Relaxed structures: TiZrN2

One point defect at a time was put into TiZrN2: N vacancy (next to 2 Ti and 4 Zr); Ti vacancy; O interstitial. The perfect cell has 32 atoms. Its lattice was held, and the atoms relaxed.

TiZrN2 (P4/mmm), relaxed in r2SCAN:
{"group": "P4/mmm", "cell": {"a": 3.139, "c": 4.433}, "sites": [["N", "1b", 0, 0, 0.5], ["N", "1c", 0.5, 0.5, 0], ["Ti", "1d", 0.5, 0.5, 0.5], ["Zr", "1a", 0, 0, 0]]}

TiZrN2 (P4/mmm), relaxed in r2SCAN+rVV10:
{"group": "P4/mmm", "cell": {"a": 3.133, "c": 4.425}, "sites": [["N", "1b", 0, 0, 0.5], ["N", "1c", 0.5, 0.5, 0], ["Ti", "1d", 0.5, 0.5, 0.5], ["Zr", "1a", 0, 0, 0]]}

A neutral N vacancy (next to 2 Ti and 4 Zr) in TiZrN2 (P4/mmm), 32-atom cell, relaxed in r2SCAN:
{"group": "I4/mmm", "cell": {"a": 8.879, "c": 8.867}, "sites": [["N", "2b", 0, 0, 0.5], ["N", "4c", 0, 0.5, 0], ["N", "8h", 0.25, 0.25, 0], ["N", "16n", 0, 0.2502, 0.2507], ["Ti", "4d", 0, 0.5, 0.25], ["Ti", "4e", 0, 0, 0.2602], ["Ti", "8f", 0.25, 0.25, 0.25], ["Zr", "8i", 0, 0.2511, 0], ["Zr", "8j", 0, 0.2509, 0.5]]}

A neutral N vacancy (next to 2 Ti and 4 Zr) in TiZrN2 (P4/mmm), 32-atom cell, relaxed in r2SCAN+rVV10:
{"group": "I4/mmm", "cell": {"a": 8.862, "c": 8.851}, "sites": [["N", "2b", 0, 0, 0.5], ["N", "4c", 0, 0.5, 0], ["N", "8h", 0.25, 0.25, 0.5], ["N", "16n", 0, 0.2503, 0.2507], ["Ti", "4d", 0, 0.5, 0.25], ["Ti", "4e", 0, 0, 0.26], ["Ti", "8f", 0.25, 0.25, 0.25], ["Zr", "8i", 0, 0.2507, 0], ["Zr", "8j", 0, 0.2509, 0.5]]}

A neutral Ti vacancy in TiZrN2 (P4/mmm), 32-atom cell, relaxed in r2SCAN:
{"group": "I4/mmm", "cell": {"a": 8.879, "c": 8.867}, "sites": [["N", "4d", 0, 0.5, 0.25], ["N", "4e", 0, 0, 0.2645], ["N", "8f", 0.25, 0.25, 0.25], ["N", "8i", 0, 0.2654, 0], ["N", "8j", 0, 0.2492, 0.5], ["Ti", "2b", 0, 0, 0.5], ["Ti", "4c", 0, 0.5, 0], ["Ti", "8h", 0.2491, 0.2491, 0.5], ["Zr", "16n", 0, 0.2477, 0.2453]]}

A neutral Ti vacancy in TiZrN2 (P4/mmm), 32-atom cell, relaxed in r2SCAN+rVV10:
{"group": "I4/mmm", "cell": {"a": 8.862, "c": 8.851}, "sites": [["N", "4d", 0, 0.5, 0.25], ["N", "4e", 0, 0, 0.2644], ["N", "8f", 0.25, 0.25, 0.25], ["N", "8i", 0, 0.2647, 0], ["N", "8j", 0, 0.2492, 0.5], ["Ti", "2b", 0, 0, 0.5], ["Ti", "4c", 0, 0.5, 0], ["Ti", "8h", 0.2497, 0.2497, 0.5], ["Zr", "16n", 0, 0.2477, 0.2455]]}

A neutral O interstitial in TiZrN2 (P4/mmm), 32-atom cell, relaxed in r2SCAN:
{"group": "Fmm2", "cell": {"a": 12.556, "b": 12.556, "c": 8.867}, "sites": [["N", "8c", 0, 0.1185, 0.3772], ["N", "8c", 0, 0.169, 0.8852], ["N", "8d", 0.1228, 0, 0.1145], ["N", "8d", 0.1315, 0, 0.6062], ["N", "16e", 0.1245, 0.2479, 0.6266], ["N", "16e", 0.2485, 0.1241, 0.8731], ["O", "4a", 0, 0, 0.8008], ["Ti", "8d", 0.1215, 0, 0.3668], ["Ti", "8d", 0.144, 0, 0.8756], ["Ti", "16e", 0.1259, 0.2412, 0.3739], ["Zr", "8c", 0, 0.121, 0.6376], ["Zr", "8c", 0, 0.1275, 0.1202], ["Zr", "16e", 0.2492, 0.125, 0.1221]]}

A neutral O interstitial in TiZrN2 (P4/mmm), 32-atom cell, relaxed in PBEsol:
{"group": "Fmm2", "cell": {"a": 12.466, "b": 12.466, "c": 8.806}, "sites": [["N", "8c", 0, 0.119, 0.3773], ["N", "8c", 0, 0.1674, 0.885], ["N", "8d", 0.1232, 0, 0.1154], ["N", "8d", 0.1312, 0, 0.606], ["N", "16e", 0.1245, 0.2481, 0.6264], ["N", "16e", 0.2487, 0.1237, 0.8732], ["O", "4a", 0, 0, 0.7989], ["Ti", "8d", 0.1223, 0, 0.367], ["Ti", "8d", 0.1431, 0, 0.8766], ["Ti", "16e", 0.1268, 0.2423, 0.374], ["Zr", "8c", 0, 0.1215, 0.6358], ["Zr", "8c", 0, 0.1273, 0.1211], ["Zr", "16e", 0.2493, 0.1251, 0.1221]]}

A neutral O interstitial in TiZrN2 (P4/mmm), 32-atom cell, relaxed in r2SCAN+rVV10:
{"group": "Fmm2", "cell": {"a": 12.532, "b": 12.532, "c": 8.851}, "sites": [["N", "8c", 0, 0.1187, 0.3773], ["N", "8c", 0, 0.1685, 0.8852], ["N", "8d", 0.1228, 0, 0.1147], ["N", "8d", 0.1315, 0, 0.606], ["N", "16e", 0.1245, 0.2479, 0.6265], ["N", "16e", 0.2485, 0.1242, 0.8732], ["O", "4a", 0, 0, 0.8001], ["Ti", "8d", 0.1219, 0, 0.3667], ["Ti", "8d", 0.1436, 0, 0.8757], ["Ti", "16e", 0.1262, 0.2416, 0.374], ["Zr", "8c", 0, 0.1211, 0.6371], ["Zr", "8c", 0, 0.1274, 0.1205], ["Zr", "16e", 0.2492, 0.125, 0.1222]]}
